Relaxed structures: NiTeO4

Films of NiTeO4 with (110) faces were cut to different thicknesses. Each has the bulk's composition, and bare surfaces. Indices refer to the conventional cell of the ordered crystal (Imma). The in-plane lattice was held at the bulk's, and all atoms relaxed.

NiTeO4 (Imma), spin-polarized, not the ground state, relaxed in HSE06:
{"group": "Imma", "cell": {"a": 6.046, "b": 6.046, "c": 8.631}, "sites": [["Ni", "4b", 0, 0, 0.5], ["O", "8h", 0, 0.0344, 0.7477], ["O", "8i", 0.2263, 0.25, 0.5347], ["Te", "4d", 0.25, 0.25, 0.75]]}

NiTeO4 (Imma), spin-polarized, not the ground state, relaxed in PBEsol:
{"group": "Imma", "cell": {"a": 5.937, "b": 6.143, "c": 8.497}, "sites": [["Ni", "4d", 0.25, 0.25, 0.75], ["O", "8h", 0, 0.0275, 0.7767], ["O", "8i", 0.2255, 0.25, 0.9953], ["Te", "4a", 0, 0, 0]]}

The (110) surface of NiTeO4 (Imma), 4.3 Å film, spin-polarized, not the ground state, relaxed in HSE06:
12
Lattice="6.0733 0.0458 0 0.0122 6.0735 0 0 0 15.3695" pbc="T T F"
O 1.865 1.769 6.154
Ni 3.017 0.171 6.646
O 1.573 4.499 6.668
O 4.145 4.512 6.666
O 4.316 1.668 6.875
Te 3.047 2.987 6.862
O 5.931 0.062 8.494
Te 1.196 4.828 8.508
O 2.716 3.363 8.702
Ni 4.453 4.829 8.724
O 2.714 5.935 8.704
O 6.057 3.686 9.216

The (110) surface of NiTeO4 (Imma), 4.3 Å film, spin-polarized, not the ground state, relaxed in PBEsol:
12
Lattice="6.0246 0.0004 0 -0.033 6.0245 0 0 0 15.3695" pbc="T T F"
O 1.744 1.615 6.355
Ni 2.978 0.136 6.689
O 4.289 1.578 6.72
O 1.527 4.551 6.665
O 4.132 4.557 6.705
Te 3.003 2.942 6.805
O 5.839 0.037 8.649
Te 1.152 4.783 8.564
O 2.769 3.316 8.705
Ni 4.37 4.743 8.681
O 2.76 5.921 8.665
O 5.856 3.517 9.014

The (110) surface of NiTeO4 (Imma), 4.3 Å film, spin-polarized, not the ground state, relaxed in r2SCAN:
12
Lattice="6.0454 0.026 0 -0.0074 6.0454 0 0 0 15.3695" pbc="T T F"
O 1.803 1.702 6.248
Ni 2.998 0.144 6.657
O 1.558 4.511 6.658
O 4.148 4.511 6.68
O 4.313 1.629 6.818
Te 3.033 2.958 6.847
Te 1.169 4.811 8.522
O 5.885 0.065 8.552
O 2.731 3.345 8.712
Ni 4.401 4.787 8.713
O 2.715 5.935 8.689
O 5.966 3.6 9.121

The (110) surface of NiTeO4 (Imma), 6.4 Å film, spin-polarized, not the ground state, relaxed in HSE06:
18
Lattice="6.0733 0.0458 0 0.0122 6.0735 0 0 0 17.504" pbc="T T F"
Te 3.109 3.136 6.4
O 4.264 1.661 6.677
O 1.817 1.751 6.753
O 4.227 4.969 6.944
O 1.543 5.105 6.922
Ni 2.977 0.353 6.95
O 2.982 3.477 8.454
O 5.891 3.575 8.553
Te 1.372 4.721 8.752
Ni 4.409 4.744 8.752
O 2.926 5.913 8.951
O 5.835 6.012 9.05
Ni 5.828 3.062 10.554
O 1.201 4.337 10.582
O 4.59 4.52 10.56
O 0.915 1.618 10.751
O 4.541 1.754 10.827
Te 5.696 0.279 11.104

The (110) surface of NiTeO4 (Imma), 6.4 Å film, spin-polarized, not the ground state, relaxed in PBEsol:
18
Lattice="6.0246 0.0004 0 -0.033 6.0245 0 0 0 17.504" pbc="T T F"
Te 3.029 3.138 6.354
O 4.219 1.644 6.633
O 1.761 1.699 6.762
Ni 2.959 0.339 6.936
O 4.17 4.91 6.923
O 1.519 5.03 6.866
O 2.914 3.393 8.477
O 5.78 3.45 8.587
Te 1.326 4.673 8.752
Ni 4.338 4.673 8.752
O 2.896 5.897 8.917
O 5.763 5.953 9.027
Ni 5.751 2.983 10.568
O 1.133 4.316 10.638
O 4.506 4.436 10.581
O 0.924 1.623 10.742
O 4.491 1.678 10.871
Te 5.681 0.184 11.15

The (110) surface of NiTeO4 (Imma), 6.4 Å film, spin-polarized, not the ground state, relaxed in r2SCAN:
18
Lattice="6.0454 0.026 0 -0.0074 6.0454 0 0 0 17.504" pbc="T T F"
Te 3.076 3.129 6.366
O 4.251 1.656 6.668
O 1.783 1.733 6.76
Ni 2.966 0.345 6.948
O 4.203 4.937 6.931
O 1.523 5.07 6.898
O 2.943 3.432 8.464
O 5.84 3.507 8.564
Te 1.35 4.695 8.752
Ni 4.373 4.708 8.752
O 2.906 5.909 8.94
O 5.803 5.984 9.04
Ni 5.788 3.025 10.556
O 1.178 4.32 10.606
O 4.543 4.479 10.573
O 0.925 1.611 10.744
O 4.502 1.715 10.836
Te 5.678 0.242 11.138

The (110) surface of NiTeO4 (Imma), 8.5 Å film, spin-polarized, not the ground state, relaxed in HSE06:
24
Lattice="6.0733 0.0458 0 0.0122 6.0735 0 0 0 19.6386" pbc="T T F"
O 1.748 1.581 6.544
Te 3.003 3.041 6.488
O 4.183 1.603 6.83
Ni 2.914 0.251 6.894
O 1.453 5.032 6.855
O 4.17 4.823 7.063
O 2.65 3.34 8.498
Te 1.332 4.76 8.7
O 5.903 3.587 8.852
Ni 4.359 4.784 8.851
O 2.846 5.934 8.885
O 5.936 0.104 8.966
O 1.223 4.79 10.673
O 0.998 1.687 10.754
Ni 5.913 3.239 10.788
O 4.706 4.777 10.787
Te 5.905 0.213 10.938
O 4.478 1.522 11.14
O 5.953 3.05 12.575
Ni 1.387 1.77 12.744
O 0.103 0.289 12.784
O 2.732 3.046 12.809
O 2.724 0.611 13.095
Te 4.177 1.874 13.151

The (110) surface of NiTeO4 (Imma), 8.5 Å film, spin-polarized, not the ground state, relaxed in r2SCAN:
24
Lattice="6.0454 0.026 0 -0.0074 6.0454 0 0 0 19.6386" pbc="T T F"
Te 3.007 3.024 6.448
O 1.733 1.569 6.588
O 4.193 1.578 6.812
O 1.451 4.962 6.841
Ni 2.916 0.23 6.896
O 4.152 4.778 7.043
O 2.683 3.314 8.539
Te 1.321 4.705 8.712
Ni 4.315 4.721 8.846
O 5.897 0.074 8.94
O 5.85 3.5 8.858
O 2.821 5.924 8.883
O 1.192 4.753 10.698
O 1.014 1.683 10.755
Ni 5.848 3.196 10.792
O 4.619 4.725 10.781
Te 5.849 0.202 10.927
O 4.45 1.557 11.099
O 5.906 3.034 12.595
Ni 1.365 1.773 12.743
O 0.06 0.308 12.797
O 2.706 3.057 12.827
O 2.71 0.597 13.051
Te 4.158 1.879 13.191
